Relaxed structures: Ta2N

Superlattices of Ta2N and W2N were built with (0001) interfaces. Each has n planes of Ta and then n of W, and n was varied. Each stands free: its atoms and lattice relaxed, so the two kinds of layer share one in-plane lattice. The two pure crystals are given unstrained, in the same structure.

TaWN (R-3m), 4 + 4 superlattice, relaxed in LDA (Quantum ESPRESSO):
{"group": "R-3m", "cell": {"a": 2.906, "c": 60.406}, "sites": [["N", "6c", 0, 0, 0.1261], ["N", "6c", 0, 0, 0.3761], ["Ta", "6c", 0, 0, 0.0649], ["Ta", "6c", 0, 0, 0.313], ["W", "6c", 0, 0, 0.185], ["W", "6c", 0, 0, 0.4374]]}
